Crystal record: VCo2Ni13Ga4 (P4/mmm)

The starting structure is that of VNi15Al4 (P4/mmm), with the Ni on one of its sites replaced by Co, and Al replaced by Ga.

VASP relaxed the atoms and the lattice in PBE, with PBE PAW potentials (V_pv, Co, Ni_pv, Ga_d), a 520 eV cutoff, Gaussian smearing of 0.1 eV and 8×8×2 k-points along the computed cell's own vectors. The spins are collinear and spin–orbit coupling is left out, so no moment has an orbital part. An atom's moment is the part within a sphere round it, so the atoms' moments needn't add up to the cell's. In a test, such moments on V to Ni lay typically 0.2 to 0.4 μB from measured ordered moments. In a test, a search of spin orders like the one below ended with antiparallel spins for three in four known antiferromagnets, and with parallel ones for seven in eight ferromagnets.

Computing times, on virtual CPUs of a shared server
Method | k-points | Work | Runs | Total CPU time
PBE (VASP) | 8×8×2 | 1 cell of 20 atoms, relaxed | 4 | 7.1 h
A total includes any relaxation, mostly from another method's geometry, and further runs for band edges, spin states, other properties or references, whose cells and meshes can differ.

The PBE formation energy is against the pure elements, each relaxed by the same method, and has no fitted corrections. In a test on known compounds, such values lay typically 0.05 eV per atom from measured enthalpies, and over 0.18 in one case of ten. It doesn't show whether the crystal is stable against other compounds.

The crystal is tetragonal, P4/mmm (No. 123), with a = 3.563 Å, c = 17.914 Å. These and the sites are of the conventional cell, and the computed one has 20 atoms.

Element | Site | Position | Spin moment in PBE (μB)
V | 1a | 0, 0, 0 | −0.05
Co | 2h | 1/2, 1/2, 0.3989 | 1.28
Ni | 1c | 1/2, 1/2, 0 | 0.02
Ni | 2h | 1/2, 1/2, 0.1976 | 0.08
Ni | 4i | 0, 1/2, 0.0965 | 0.03
Ni | 4i | 0, 1/2, 0.2991 | 0.28
Ni | 2e | 0, 1/2, 1/2 | 0.38
Ga | 2g | 0, 0, 0.1996 | −0.01
Ga | 2g | 0, 0, 0.3994 | −0.04

Property | Method and value
Net spin moment of the 20-atom cell | PBE gives 4.37 μB
Formation energy | PBE gives −0.255 eV/atom
Volume | PBE gives 11.37 Å³ per atom

In PBE the state given has parallel spins, and no gap or one of under 0.1 eV. Its spins started with sizes of 2.5 μB on V, 2.5 μB on Co and 1.5 μB on Ni. The crystal was first relaxed from a start with parallel spins, and two other patterns of signs were then tried at that geometry. The first state is the one given. The nearest other had antiparallel spins that cancel, and lay 2 meV per atom of Co or Ni above it. So small a difference leaves the true order open. The relaxation kept the symmetry of the atoms and their starting spins. Any distortions of under 0.02 Å were then averaged out.